Relaxed structures: In4P2AsSb

Superlattices of In4P2AsSb and Ga4P2AsSb were built with (001) interfaces. Each has n planes of In and then n of Ga, and n was varied. Each stands free: its atoms and lattice relaxed, so the two kinds of layer share one in-plane lattice. The two pure crystals are given unstrained, in the same structure.

In4P2AsSb (I-4), relaxed in HSE06 (VASP):
{"group": "I-4", "cell": {"a": 6.112, "c": 12.183}, "sites": [["As", "2b", 0, 0, 0.5], ["In", "8g", 0.2284, 0.7395, 0.121], ["P", "2a", 0, 0, 0], ["P", "2c", 0, 0.5, 0.25], ["Sb", "2d", 0, 0.5, 0.75]]}

In4P2AsSb (I-4), relaxed in PBEsol (VASP):
{"group": "I-4", "cell": {"a": 6.099, "c": 12.129}, "sites": [["As", "2b", 0, 0, 0.5], ["In", "8g", 0.2276, 0.7394, 0.1209], ["P", "2a", 0, 0, 0], ["P", "2c", 0, 0.5, 0.25], ["Sb", "2d", 0, 0.5, 0.75]]}

In4P2AsSb (I-4), relaxed in rSCAN (GPAW):
{"group": "I-4", "cell": {"a": 6.109, "c": 12.168}, "sites": [["As", "2b", 0, 0, 0.5], ["In", "8g", 0.2282, 0.7394, 0.121], ["P", "2a", 0, 0, 0], ["P", "2c", 0, 0.5, 0.25], ["Sb", "2d", 0, 0.5, 0.75]]}

In2Ga2P2AsSb (C2), 1 + 1 superlattice, relaxed in PBEsol (VASP):
{"group": "C2", "cell": {"a": 8.274, "b": 11.76, "c": 5.86, "beta": 134.82}, "sites": [["As", "2a", 0, 0.5095, 0], ["Ga", "4c", 0.2254, 0.1213, 0.9646], ["In", "4c", 0.2386, 0.3795, 0.5119], ["P", "2a", 0, 0.0097, 0], ["P", "2b", 0, 0.2388, 0.5], ["Sb", "2b", 0, 0.7404, 0.5]]}

In2Ga2P2AsSb (C2), 1 + 1 superlattice, relaxed in r2SCAN (VASP):
{"group": "C2", "cell": {"a": 8.3, "b": 11.819, "c": 5.879, "beta": 134.82}, "sites": [["As", "2a", 0, 0.5094, 0], ["Ga", "4c", 0.2259, 0.1214, 0.9651], ["In", "4c", 0.2387, 0.3795, 0.5115], ["P", "2a", 0, 0.0098, 0], ["P", "2b", 0, 0.2386, 0.5], ["Sb", "2b", 0, 0.7405, 0.5]]}

In2Ga2P2AsSb (C2), 1 + 1 superlattice, relaxed in rSCAN (GPAW):
{"group": "C2", "cell": {"a": 8.306, "b": 11.812, "c": 5.881, "beta": 134.86}, "sites": [["As", "2a", 0, 0.5089, 0], ["Ga", "4c", 0.2275, 0.1215, 0.9671], ["In", "4c", 0.2389, 0.3794, 0.5115], ["P", "2a", 0, 0.0092, 0], ["P", "2b", 0, 0.2395, 0.5], ["Sb", "2b", 0, 0.7408, 0.5]]}

In2Ga2P2AsSb (P-4), 2 + 2 superlattice, relaxed in PBEsol (VASP):
{"group": "P-4", "cell": {"a": 5.865, "c": 11.765}, "sites": [["As", "1b", 0, 0, 0.5], ["As", "1c", 0.5, 0.5, 0], ["Ga", "4h", 0.2385, 0.7253, 0.3878], ["In", "4h", 0.2269, 0.2607, 0.1297], ["P", "1a", 0, 0, 0], ["P", "1d", 0.5, 0.5, 0.5], ["P", "2g", 0, 0.5, 0.2695], ["Sb", "2g", 0, 0.5, 0.7312]]}

In2Ga2P2AsSb (P-4), 2 + 2 superlattice, relaxed in r2SCAN (VASP):
{"group": "P-4", "cell": {"a": 5.884, "c": 11.82}, "sites": [["As", "1b", 0, 0, 0.5], ["As", "1c", 0.5, 0.5, 0], ["Ga", "4h", 0.2391, 0.7266, 0.3877], ["In", "4h", 0.2268, 0.2613, 0.1298], ["P", "1a", 0, 0, 0], ["P", "1d", 0.5, 0.5, 0.5], ["P", "2g", 0, 0.5, 0.2701], ["Sb", "2g", 0, 0.5, 0.7318]]}

In2Ga2P2AsSb (C2), 3 + 3 superlattice, relaxed in HSE06 (VASP):
{"group": "C2", "cell": {"a": 8.311, "b": 35.434, "c": 5.881, "beta": 134.94}, "sites": [["As", "2a", 0, 0.1757, 0], ["As", "2a", 0, 0.497, 0], ["As", "2a", 0, 0.8303, 0], ["Ga", "4c", 0.2259, 0.3679, 0.9643], ["Ga", "4c", 0.2264, 0.713, 0.9664], ["Ga", "4c", 0.2389, 0.7929, 0.5128], ["In", "4c", 0.2281, 0.0403, 0.9672], ["In", "4c", 0.2384, 0.1323, 0.5106], ["In", "4c", 0.24, 0.4539, 0.5121], ["P", "2a", 0, 0.3304, 0], ["P", "2a", 0, 0.6756, 0], ["P", "2a", 0, 0.9971, 0], ["P", "2b", 0, 0.0861, 0.5], ["P", "2b", 0, 0.4075, 0.5], ["P", "2b", 0, 0.7528, 0.5], ["Sb", "2b", 0, 0.253, 0.5], ["Sb", "2b", 0, 0.5863, 0.5], ["Sb", "2b", 0, 0.9076, 0.5]]}

In2Ga2P2AsSb (C2), 3 + 3 superlattice, relaxed in PBEsol (VASP):
{"group": "C2", "cell": {"a": 8.302, "b": 35.199, "c": 5.874, "beta": 134.94}, "sites": [["As", "2a", 0, 0.1761, 0], ["As", "2a", 0, 0.4968, 0], ["As", "2a", 0, 0.8302, 0], ["Ga", "4c", 0.225, 0.3677, 0.9632], ["Ga", "4c", 0.2255, 0.7132, 0.9653], ["Ga", "4c", 0.2387, 0.7929, 0.5137], ["In", "4c", 0.2274, 0.0403, 0.9667], ["In", "4c", 0.2381, 0.1325, 0.5112], ["In", "4c", 0.2398, 0.4537, 0.5125], ["P", "2a", 0, 0.3303, 0], ["P", "2a", 0, 0.676, 0], ["P", "2a", 0, 0.997, 0], ["P", "2b", 0, 0.0862, 0.5], ["P", "2b", 0, 0.4071, 0.5], ["P", "2b", 0, 0.7529, 0.5], ["Sb", "2b", 0, 0.2532, 0.5], ["Sb", "2b", 0, 0.5865, 0.5], ["Sb", "2b", 0, 0.9072, 0.5]]}

In2Ga2P2AsSb (C2), 3 + 3 superlattice, relaxed in r2SCAN (VASP):
{"group": "C2", "cell": {"a": 8.322, "b": 35.383, "c": 5.887, "beta": 134.93}, "sites": [["As", "2a", 0, 0.1761, 0], ["As", "2a", 0, 0.4968, 0], ["As", "2a", 0, 0.8302, 0], ["Ga", "4c", 0.2259, 0.3676, 0.9643], ["Ga", "4c", 0.2261, 0.7132, 0.9658], ["Ga", "4c", 0.239, 0.7929, 0.5132], ["In", "4c", 0.2276, 0.0403, 0.9667], ["In", "4c", 0.2383, 0.1326, 0.5109], ["In", "4c", 0.2394, 0.4537, 0.512], ["P", "2a", 0, 0.3302, 0], ["P", "2a", 0, 0.6761, 0], ["P", "2a", 0, 0.9969, 0], ["P", "2b", 0, 0.0863, 0.5], ["P", "2b", 0, 0.407, 0.5], ["P", "2b", 0, 0.753, 0.5], ["Sb", "2b", 0, 0.2531, 0.5], ["Sb", "2b", 0, 0.5865, 0.5], ["Sb", "2b", 0, 0.9072, 0.5]]}

Ga4P2AsSb (I-4), relaxed in HSE06 (VASP):
{"group": "I-4", "cell": {"a": 5.681, "c": 11.318}, "sites": [["As", "2b", 0, 0, 0.5], ["Ga", "8g", 0.2258, 0.7387, 0.1209], ["P", "2a", 0, 0, 0], ["P", "2c", 0, 0.5, 0.25], ["Sb", "2d", 0, 0.5, 0.75]]}

Ga4P2AsSb (I-4), relaxed in rSCAN (GPAW):
{"group": "I-4", "cell": {"a": 5.692, "c": 11.341}, "sites": [["As", "2b", 0, 0, 0.5], ["Ga", "8g", 0.2271, 0.7392, 0.121], ["P", "2a", 0, 0, 0], ["P", "2c", 0, 0.5, 0.25], ["Sb", "2d", 0, 0.5, 0.75]]}
